Sr2CaO2ClBr (I4mm)

Sr2CaO2ClBr was derived from Sr2ZnO2ClBr (I4mm) by replacing Zn by Ca.

Method
Structure relaxed by r2SCAN in our DFT code. Also run on that structure: the hybrid HSE06 (VASP). Relaxed separately: PBEsol (our DFT code) and the machine-learned potential MACE-MPA-0.

Computing times, on virtual CPUs of a shared AMD EPYC server
Method | k-points | One run
r2SCAN (our DFT code) | 6×6×6 | 41 s on 1 CPU
PBEsol (our DFT code) | 6×6×6 | 25 s on 1 CPU
MS1 (VASP) | 6×6×6 | not given
DD-PBE0 (our DFT code) | 3×3×3 | 36 s on 1 CPU
HSE06 (VASP) | 4×4×4 | not given
MACE-MPA-0 | n/a | under 1 s on 1 CPU
One run is the wall time to compute the 7-atom cell from scratch, at fixed geometry with those k-points, plus any analysis of its bands, orbitals and charges, which differs between methods. One run of DD-PBE0 (our DFT code) leaves out the run for its permittivity. Semilocal runs correct the energies, forces and stresses of HSE06 (VASP) for a coarse k-mesh, and a single run's time leaves them out.

A machine-learned potential finds that this structure, once disturbed, distorts and gains at least 40 meV per atom. The formation energy's elemental references include the Br2 molecule. The HSE06 k-mesh is coarse, which can put its gap about 0.05 eV off.

Structure
The crystal is tetragonal, I4mm (No. 107), with a = 4.401 Å, c = 15.345 Å. Its sites are O 4b (0, 1/2, 0.4013); Cl 2a (0, 0, 0.2185); Ca 2a (0, 0, 0.3985); Br 2a (0, 0, 0.5894); Sr 2a (0, 0, 0.0064), 2a (0, 0, 0.7976).

Properties
Property | r2SCAN | HSE06 | PBEsol | MACE-MPA-0
Band gap (eV) | 3.88 | 4.65 | 3.16 | n/a
Formation energy (eV/atom) | −2.847 | n/a | −2.633 | −2.664
Volume per atom (Å³) | 21.23 | n/a | 20.63 | 21.78
Mean static permittivity | 24.6 | n/a | 31.2 | n/a
Bulk modulus (GPa) | n/a | n/a | 57 | 50
Harmonic-mean electron mass (m_e) | 0.350 | 0.336 | 0.327 | n/a
Mean electronic permittivity | 3.36 | n/a | 3.70 | n/a
Shear modulus (GPa) | n/a | n/a | 27 | 24

In r2SCAN the gap is direct; the valence edge is mainly O p; the conduction edge is mainly Sr s.

Stability
At 0 K, r2SCAN finds no imaginary vibration at the zone centre, though MACE-MPA-0 finds it unstable, with imaginary vibration in a supercell of 28 atoms (down to 178i cm⁻¹).